Relaxed structures: Sn2Ge3S2Se3

Hydrostatic pressure was applied to Sn2Ge3S2Se3. The atoms and the lattice relaxed at each pressure.

Sn2Ge3S2Se3 (R3m), relaxed in LDA (VASP) (doubtful: it relaxed to a cell whose proportions differ from the given one's by over 8%):
{"group": "R3m", "cell": {"a": 3.938, "c": 49.169}, "sites": [["Ge", "3a", 0, 0, 0.1974], ["Ge", "3a", 0, 0, 0.5957], ["Ge", "3a", 0, 0, 0.8048], ["S", "3a", 0, 0, 0.2953], ["S", "3a", 0, 0, 0.5042], ["Se", "3a", 0, 0, 0.1085], ["Se", "3a", 0, 0, 0.7], ["Se", "3a", 0, 0, 0.8995], ["Sn", "3a", 0, 0, 0.4014], ["Sn", "3a", 0, 0, 0.9933]]}

Sn2Ge3S2Se3 (R3m), at 0.5 GPa, relaxed in r2SCAN (our DFT code):
{"group": "R3m", "cell": {"a": 3.952, "c": 53.366}, "sites": [["Ge", "3a", 0, 0, 0.1976], ["Ge", "3a", 0, 0, 0.4068], ["Ge", "3a", 0, 0, 0.8046], ["S", "3a", 0, 0, 0.4933], ["S", "3a", 0, 0, 0.7022], ["Se", "3a", 0, 0, 0.0985], ["Se", "3a", 0, 0, 0.2976], ["Se", "3a", 0, 0, 0.8894], ["Sn", "3a", 0, 0, 0.0089], ["Sn", "3a", 0, 0, 0.6012]]}

Sn2Ge3S2Se3 (R3m), at 0.5 GPa, relaxed in r2SCAN+rVV10 (our DFT code):
{"group": "R3m", "cell": {"a": 3.948, "c": 51.762}, "sites": [["Ge", "3a", 0, 0, 0.1959], ["Ge", "3a", 0, 0, 0.5939], ["Ge", "3a", 0, 0, 0.8029], ["S", "3a", 0, 0, 0.2973], ["S", "3a", 0, 0, 0.506], ["Se", "3a", 0, 0, 0.11], ["Se", "3a", 0, 0, 0.7017], ["Se", "3a", 0, 0, 0.9011], ["Sn", "3a", 0, 0, 0.3995], ["Sn", "3a", 0, 0, 0.9918]]}

Sn2Ge3S2Se3 (R3m), at 0.5 GPa, relaxed in HSE06 (our DFT code):
{"group": "R3m", "cell": {"a": 3.959, "c": 52.513}, "sites": [["Ge", "3a", 0, 0, 0.1974], ["Ge", "3a", 0, 0, 0.4064], ["Ge", "3a", 0, 0, 0.8044], ["S", "3a", 0, 0, 0.4937], ["S", "3a", 0, 0, 0.7024], ["Se", "3a", 0, 0, 0.0987], ["Se", "3a", 0, 0, 0.2979], ["Se", "3a", 0, 0, 0.8898], ["Sn", "3a", 0, 0, 0.0085], ["Sn", "3a", 0, 0, 0.6008]]}

Sn2Ge3S2Se3 (R3m), at 0.5 GPa, relaxed in LDA (CP2K):
{"group": "R3m", "cell": {"a": 3.915, "c": 49.434}, "sites": [["Ge", "3a", 0, 0, 0.1968], ["Ge", "3a", 0, 0, 0.5951], ["Ge", "3a", 0, 0, 0.804], ["S", "3a", 0, 0, 0.296], ["S", "3a", 0, 0, 0.5049], ["Se", "3a", 0, 0, 0.1091], ["Se", "3a", 0, 0, 0.7007], ["Se", "3a", 0, 0, 0.9002], ["Sn", "3a", 0, 0, 0.4006], ["Sn", "3a", 0, 0, 0.9927]]}

Sn2Ge3S2Se3 (R3m), at 1 GPa, relaxed in r2SCAN (our DFT code):
{"group": "R3m", "cell": {"a": 3.949, "c": 52.558}, "sites": [["Ge", "3a", 0, 0, 0.1956], ["Ge", "3a", 0, 0, 0.5935], ["Ge", "3a", 0, 0, 0.8026], ["S", "3a", 0, 0, 0.2976], ["S", "3a", 0, 0, 0.5064], ["Se", "3a", 0, 0, 0.1103], ["Se", "3a", 0, 0, 0.7021], ["Se", "3a", 0, 0, 0.9013], ["Sn", "3a", 0, 0, 0.3991], ["Sn", "3a", 0, 0, 0.9914]]}

Sn2Ge3S2Se3 (R3m), at 1 GPa, relaxed in PBEsol (our DFT code):
{"group": "R3m", "cell": {"a": 3.94, "c": 49.276}, "sites": [["Ge", "3a", 0, 0, 0.1973], ["Ge", "3a", 0, 0, 0.5956], ["Ge", "3a", 0, 0, 0.8049], ["S", "3a", 0, 0, 0.2951], ["S", "3a", 0, 0, 0.5044], ["Se", "3a", 0, 0, 0.1088], ["Se", "3a", 0, 0, 0.7], ["Se", "3a", 0, 0, 0.8995], ["Sn", "3a", 0, 0, 0.4013], ["Sn", "3a", 0, 0, 0.9931]]}

Sn2Ge3S2Se3 (R3m), at 1 GPa, relaxed in r2SCAN+rVV10 (our DFT code):
{"group": "R3m", "cell": {"a": 3.942, "c": 51.273}, "sites": [["Ge", "3a", 0, 0, 0.1969], ["Ge", "3a", 0, 0, 0.4059], ["Ge", "3a", 0, 0, 0.8039], ["S", "3a", 0, 0, 0.4942], ["S", "3a", 0, 0, 0.703], ["Se", "3a", 0, 0, 0.0991], ["Se", "3a", 0, 0, 0.2985], ["Se", "3a", 0, 0, 0.8902], ["Sn", "3a", 0, 0, 0.008], ["Sn", "3a", 0, 0, 0.6003]]}

Sn2Ge3S2Se3 (R3m), at 1 GPa, relaxed in HSE06 (our DFT code):
{"group": "R3m", "cell": {"a": 3.953, "c": 51.928}, "sites": [["Ge", "3a", 0, 0, 0.1972], ["Ge", "3a", 0, 0, 0.4061], ["Ge", "3a", 0, 0, 0.8042], ["S", "3a", 0, 0, 0.494], ["S", "3a", 0, 0, 0.7026], ["Se", "3a", 0, 0, 0.0989], ["Se", "3a", 0, 0, 0.2981], ["Se", "3a", 0, 0, 0.89], ["Sn", "3a", 0, 0, 0.0083], ["Sn", "3a", 0, 0, 0.6006]]}

Sn2Ge3S2Se3 (R3m), at 1 GPa, relaxed in LDA (CP2K):
{"group": "R3m", "cell": {"a": 3.907, "c": 49.2}, "sites": [["Ge", "3a", 0, 0, 0.1969], ["Ge", "3a", 0, 0, 0.5952], ["Ge", "3a", 0, 0, 0.8041], ["S", "3a", 0, 0, 0.2959], ["S", "3a", 0, 0, 0.5048], ["Se", "3a", 0, 0, 0.109], ["Se", "3a", 0, 0, 0.7005], ["Se", "3a", 0, 0, 0.9], ["Sn", "3a", 0, 0, 0.4007], ["Sn", "3a", 0, 0, 0.9928]]}

Sn2Ge3S2Se3 (R3m), at 2 GPa, relaxed in r2SCAN (our DFT code):
{"group": "R3m", "cell": {"a": 3.938, "c": 51.424}, "sites": [["Ge", "3a", 0, 0, 0.196], ["Ge", "3a", 0, 0, 0.594], ["Ge", "3a", 0, 0, 0.803], ["S", "3a", 0, 0, 0.2971], ["S", "3a", 0, 0, 0.5059], ["Se", "3a", 0, 0, 0.1099], ["Se", "3a", 0, 0, 0.7016], ["Se", "3a", 0, 0, 0.901], ["Sn", "3a", 0, 0, 0.3996], ["Sn", "3a", 0, 0, 0.9918]]}

Sn2Ge3S2Se3 (R3m), at 2 GPa, relaxed in PBEsol (our DFT code):
{"group": "R3m", "cell": {"a": 3.922, "c": 48.882}, "sites": [["Ge", "3a", 0, 0, 0.1976], ["Ge", "3a", 0, 0, 0.5958], ["Ge", "3a", 0, 0, 0.8053], ["S", "3a", 0, 0, 0.2946], ["S", "3a", 0, 0, 0.504], ["Se", "3a", 0, 0, 0.1086], ["Se", "3a", 0, 0, 0.6997], ["Se", "3a", 0, 0, 0.8991], ["Sn", "3a", 0, 0, 0.4017], ["Sn", "3a", 0, 0, 0.9934]]}

Sn2Ge3S2Se3 (R3m), at 2 GPa, relaxed in LDA (VASP):
{"group": "R3m", "cell": {"a": 3.904, "c": 48.429}, "sites": [["Ge", "3a", 0, 0, 0.1944], ["Ge", "3a", 0, 0, 0.4036], ["Ge", "3a", 0, 0, 0.8019], ["S", "3a", 0, 0, 0.4966], ["S", "3a", 0, 0, 0.7057], ["Se", "3a", 0, 0, 0.1013], ["Se", "3a", 0, 0, 0.3007], ["Se", "3a", 0, 0, 0.8919], ["Sn", "3a", 0, 0, 0.0061], ["Sn", "3a", 0, 0, 0.5978]]}

Sn2Ge3S2Se3 (R3m), at 2 GPa, relaxed in r2SCAN+rVV10 (our DFT code):
{"group": "R3m", "cell": {"a": 3.929, "c": 50.486}, "sites": [["Ge", "3a", 0, 0, 0.1964], ["Ge", "3a", 0, 0, 0.5945], ["Ge", "3a", 0, 0, 0.8035], ["S", "3a", 0, 0, 0.2966], ["S", "3a", 0, 0, 0.5055], ["Se", "3a", 0, 0, 0.1095], ["Se", "3a", 0, 0, 0.7011], ["Se", "3a", 0, 0, 0.9006], ["Sn", "3a", 0, 0, 0.4001], ["Sn", "3a", 0, 0, 0.9923]]}

Sn2Ge3S2Se3 (R3m), at 2 GPa, relaxed in HSE06 (our DFT code):
{"group": "R3m", "cell": {"a": 3.94, "c": 51.019}, "sites": [["Ge", "3a", 0, 0, 0.1962], ["Ge", "3a", 0, 0, 0.5943], ["Ge", "3a", 0, 0, 0.8032], ["S", "3a", 0, 0, 0.2969], ["S", "3a", 0, 0, 0.5057], ["Se", "3a", 0, 0, 0.1096], ["Se", "3a", 0, 0, 0.7015], ["Se", "3a", 0, 0, 0.9008], ["Sn", "3a", 0, 0, 0.3999], ["Sn", "3a", 0, 0, 0.992]]}
